Relaxed structures: Pb2Sn2S3Se

Shear strain was applied to Pb2Sn2S3Se between [010] and [100]. The strain is the decrease of the right angle between them, in hundredths of a radian. Indices refer to the conventional cell of the ordered crystal (Pm). On the hexagonal axes of the simpler crystal in which S and Se aren't told apart, [010] is of the type <11-20> and [100] is of the type <10-10>. Only the atoms relaxed in the strained cells.

Pb2Sn2S3Se (Pm), +1.5% shear strain between [010] and [100], relaxed in PBEsol (VASP):
8
Lattice="-0.018 -2.4048 -6.7879 -4.1505 -0.0311 0 0.0539 7.1902 0.0002" pbc="T T T"
S -0.012 -0.046 -5.187
Se -2.045 3.58 -5.14
Pb -2.082 -1.193 -3.359
Pb -4.128 2.355 -3.334
S 0.026 4.749 -1.674
S -2.061 1.193 -1.623
Sn -4.149 0.048 -0.018
Sn -2.043 3.545 -0.028

Pb2Sn2S3Se (Pm), +3% shear strain between [010] and [100], relaxed in PBEsol (VASP):
8
Lattice="-0.0361 -2.4048 -6.7879 -4.1505 -0.0622 0 0.1079 7.1902 0.0002" pbc="T T T"
S -0.031 -0.056 -5.184
Se -2.013 3.567 -5.137
Pb -2.087 -1.204 -3.365
Pb -4.103 2.325 -3.334
S 0.044 4.739 -1.672
S -2.045 1.18 -1.619
Sn -4.147 0.021 -0.016
Sn -2.005 3.535 -0.035

Pb2Sn2S3Se (Pm), +4.5% shear strain between [010] and [100], relaxed in PBEsol (VASP) (doubtful):
8
Lattice="-0.0541 -2.4048 -6.7879 -4.1505 -0.0934 0 0.1618 7.1902 0.0002" pbc="T T T"
S -0.065 -0.079 -5.167
Se -1.99 3.547 -5.125
Pb -2.078 -1.204 -3.387
Pb -4.073 2.297 -3.341
S 0.049 4.716 -1.66
S -2.04 1.162 -1.605
Sn -1.946 3.541 -0.059
Sn -4.135 0.002 -0.019
